Relaxed structures: Pd3Li3Al2

One point defect at a time was put into Pd3Li3Al2: Al vacancy (site 1 of 2); Li-on-Al antisite (site 2 of 2); O interstitial. The perfect cell has 32 atoms. Its lattice was held, and the atoms relaxed.

A neutral Al vacancy (site 1 of 2) in Pd3Li3Al2 (Pmm2), 32-atom cell, relaxed in PBE:
{"group": "Imm2", "cell": {"a": 8.512, "b": 11.319, "c": 9.549}, "sites": [["Al", "2a", 0, 0, 0.3309], ["Al", "2b", 0, 0.5, 0.3356], ["Al", "2b", 0, 0.5, 0.834], ["Al", "8e", 0.2466, 0.2462, 0.1605], ["Li", "4d", 0, 0.1095, 0.0562], ["Li", "4d", 0, 0.1123, 0.6008], ["Li", "4d", 0, 0.244, 0.3522], ["Li", "4d", 0, 0.2462, 0.8456], ["Li", "4d", 0, 0.3806, 0.0832], ["Li", "4d", 0, 0.3807, 0.584], ["Pd", "4c", 0.2355, 0.5, 0.1679], ["Pd", "4c", 0.2474, 0, 0.1654], ["Pd", "8e", 0.2365, 0.3717, 0.4108], ["Pd", "8e", 0.2485, 0.3733, 0.9172]]}

A neutral Li-on-Al antisite (site 2 of 2) in Pd3Li3Al2 (Pmm2), 32-atom cell, relaxed in PBE:
{"group": "Imm2", "cell": {"a": 8.512, "b": 11.319, "c": 9.549}, "sites": [["Al", "2a", 0, 0, 0.407], ["Al", "2a", 0, 0, 0.91], ["Al", "2b", 0, 0.5, 0.4101], ["Al", "8e", 0.2479, 0.2591, 0.0838], ["Li", "2b", 0, 0.5, 0.9203], ["Li", "4c", 0.2491, 0.5, 0.1059], ["Li", "4c", 0.2495, 0.5, 0.5947], ["Li", "8e", 0.2413, 0.3718, 0.8216], ["Li", "8e", 0.2475, 0.3642, 0.3433], ["Pd", "4d", 0, 0.1222, 0.151], ["Pd", "4d", 0, 0.1223, 0.6757], ["Pd", "4d", 0, 0.2264, 0.4152], ["Pd", "4d", 0, 0.2599, 0.9145], ["Pd", "4d", 0, 0.3746, 0.6433], ["Pd", "4d", 0, 0.3748, 0.1787]]}

A neutral O interstitial in Pd3Li3Al2 (Pmm2), 32-atom cell, relaxed in PBE:
33
Lattice="8.5115 0 0 -4.2558 -5.6597 -4.7743 4.2558 5.6597 -4.7743" pbc="T T T"
Al 4.224 0.007 -8.035
Al 8.48 0.034 -7.979
Pd 2.046 0.149 -6.371
Pd 6.401 0.148 -6.371
Al -2.141 -2.871 -6.338
Al 2.078 -2.873 -6.338
Al 2.363 2.789 -6.295
O 4.224 2.788 -6.284
Al 6.085 2.787 -6.295
Li -0.032 -4.4 -5.673
Li 4.225 -4.369 -5.701
Li 4.223 -1.375 -5.7
Li -0.031 -1.344 -5.673
Li 4.224 1.148 -5.488
Li 8.48 1.407 -5.536
Li 8.48 4.169 -5.536
Li 4.225 4.427 -5.488
Pd -2.167 -4.261 -4.079
Pd 2.104 -4.261 -4.079
Pd 2.104 -1.483 -4.079
Pd 6.345 -1.483 -4.079
Pd 2.066 1.388 -3.832
Pd 6.382 1.388 -3.833
Pd 6.383 4.187 -3.832
Pd 10.577 4.187 -3.833
Li 4.224 2.788 -3.462
Li -0.032 -2.872 -3.425
Li 4.224 -2.872 -3.346
Al -0.032 -0.091 -3.261
Li 8.48 2.788 -3.295
Al 4.224 -0.118 -3.205
Pd 2.146 -0.234 -1.597
Pd 6.303 -0.232 -1.597
